Relaxed structures: Cu2GeSe3

Films of Cu2GeSe3 with (010) faces were cut to different thicknesses. Each has the bulk's composition, and bare surfaces. Indices refer to the conventional cell of the ordered crystal (Imm2). The in-plane lattice was held at the bulk's, and all atoms relaxed.

Cu2GeSe3 (Imm2), relaxed in LDA (SIESTA):
{"group": "Imm2", "cell": {"a": 4.007, "b": 11.681, "c": 5.466}, "sites": [["Cu", "4d", 0, 0.1675, 0.7361], ["Ge", "2b", 0, 0.5, 0.7656], ["Se", "2a", 0, 0, 0.9875], ["Se", "4d", 0, 0.3275, 0.0063]]}

The (010) surface of Cu2GeSe3 (Imm2), 5.9 Å film, relaxed in LDA (SIESTA):
6
Lattice="4.0082 0 0 0 5.4667 0 0 0 17.0499" pbc="T T F"
Se 0 5.42 6.437
Cu 2.004 4.411 7.102
Ge 0 1.068 8.525
Se 2.004 2.569 8.525
Cu 2.004 4.411 9.948
Se 0 5.42 10.613

The (010) surface of Cu2GeSe3 (Imm2), 11.9 Å film, relaxed in LDA (SIESTA):
12
Lattice="4.0082 0 0 0 5.4667 0 0 0 22.9912" pbc="T T F"
Se 0 0.009 6.5
Cu 2.004 4.495 7.192
Ge 0 1.176 8.551
Se 2.004 2.674 8.626
Cu 2.004 4.116 10.531
Se 0 5.364 10.598
Se 2.004 2.63 12.393
Cu 0 1.382 12.46
Ge 2.004 3.909 14.44
Se 0 5.407 14.365
Cu 0 1.761 15.8
Se 2.004 2.742 16.491

The (010) surface of Cu2GeSe3 (Imm2), 17.8 Å film, relaxed in LDA (SIESTA):
18
Lattice="4.0082 0 0 0 5.4667 0 0 0 28.9325" pbc="T T F"
Se 0 0.022 6.55
Cu 2.004 4.507 7.245
Ge 0 1.19 8.599
Se 2.004 2.685 8.678
Cu 2.004 4.135 10.573
Se 0 5.383 10.65
Cu 0 1.409 12.5
Se 2.004 2.667 12.453
Se 0 0.044 14.466
Ge 2.004 3.988 14.466
Cu 0 1.409 16.432
Se 2.004 2.667 16.479
Se 0 5.383 18.283
Cu 2.004 4.135 18.359
Ge 0 1.19 20.333
Se 2.004 2.685 20.254
Cu 2.004 4.507 21.687
Se 0 0.022 22.382
